Relaxed structures: Hf6CN5

A uniaxial stress strained Hf6CN5 along [010]. Positive strain is tensile. Indices refer to the conventional cell of the ordered crystal (C2/m). On the cubic axes of the simpler crystal in which C and N aren't told apart, [010] is of the type <110>. The atoms and the rest of the lattice relaxed, so that the only stress is the imposed one.

Hf6CN5 (C2/m), -0.8% uniaxial strain along [010], relaxed in PBEsol (VASP):
{"group": "C2/m", "cell": {"a": 13.929, "b": 3.164, "c": 6.397, "beta": 103.3}, "sites": [["C", "2b", 0, 0.5, 0], ["Hf", "4i", 0.0004, 0, 0.2473], ["Hf", "4i", 0.1643, 0.5, 0.0818], ["Hf", "4i", 0.1648, 0.5, 0.5824], ["N", "2d", 0, 0.5, 0.5], ["N", "4i", 0.1677, 0, 0.8323], ["N", "4i", 0.1691, 0, 0.3357]]}

Hf6CN5 (C2/m), -1.6% uniaxial strain along [010], relaxed in PBEsol (VASP):
{"group": "C2/m", "cell": {"a": 13.94, "b": 3.138, "c": 6.421, "beta": 103.34}, "sites": [["C", "2b", 0, 0.5, 0], ["Hf", "4i", 0.0004, 0, 0.2473], ["Hf", "4i", 0.1642, 0.5, 0.0818], ["Hf", "4i", 0.1648, 0.5, 0.5824], ["N", "2d", 0, 0.5, 0.5], ["N", "4i", 0.1677, 0, 0.8323], ["N", "4i", 0.1691, 0, 0.3356]]}

Hf6CN5 (C2/m), -2.4% uniaxial strain along [010], relaxed in PBEsol (VASP):
{"group": "C2/m", "cell": {"a": 13.949, "b": 3.113, "c": 6.444, "beta": 103.38}, "sites": [["C", "2b", 0, 0.5, 0], ["Hf", "4i", 0.0004, 0, 0.2474], ["Hf", "4i", 0.1642, 0.5, 0.0818], ["Hf", "4i", 0.1649, 0.5, 0.5825], ["N", "2d", 0, 0.5, 0.5], ["N", "4i", 0.1677, 0, 0.8324], ["N", "4i", 0.1691, 0, 0.3355]]}

Hf6CN5 (C2/m), -2.4% uniaxial strain along [010], other dimensions held, relaxed in PBEsol (VASP):
{"group": "C2/m", "cell": {"a": 13.916, "b": 3.113, "c": 6.375, "beta": 103.26}, "sites": [["C", "2b", 0, 0.5, 0], ["Hf", "4i", 0.0005, 0, 0.2478], ["Hf", "4i", 0.1642, 0.5, 0.0818], ["Hf", "4i", 0.1649, 0.5, 0.5825], ["N", "2d", 0, 0.5, 0.5], ["N", "4i", 0.1677, 0, 0.8325], ["N", "4i", 0.1691, 0, 0.3355]]}
